Relaxed structures: TiMoS5

In TiMoS5, every Ti atom was replaced by Sn or Hf. Each began in the structure of TiMoS5, and the atoms and the lattice relaxed within its symmetry.

HfMoS5 (Pmn21), held on the lattice of TiMoS5, relaxed in PBEsol (VASP):
{"group": "Pmn2_1", "cell": {"a": 4.656, "b": 4.887, "c": 14.107}, "sites": [["Hf", "2a", 0, 0.0763, 0.8302], ["Mo", "2a", 0, 0.9359, 0.1571], ["S", "2a", 0, 0.0627, 0.3258], ["S", "2a", 0, 0.5085, 0.1748], ["S", "2a", 0, 0.544, 0.8501], ["S", "2a", 0, 0.9329, 0.6596], ["S", "2a", 0, 0.9997, 0.0025]]}
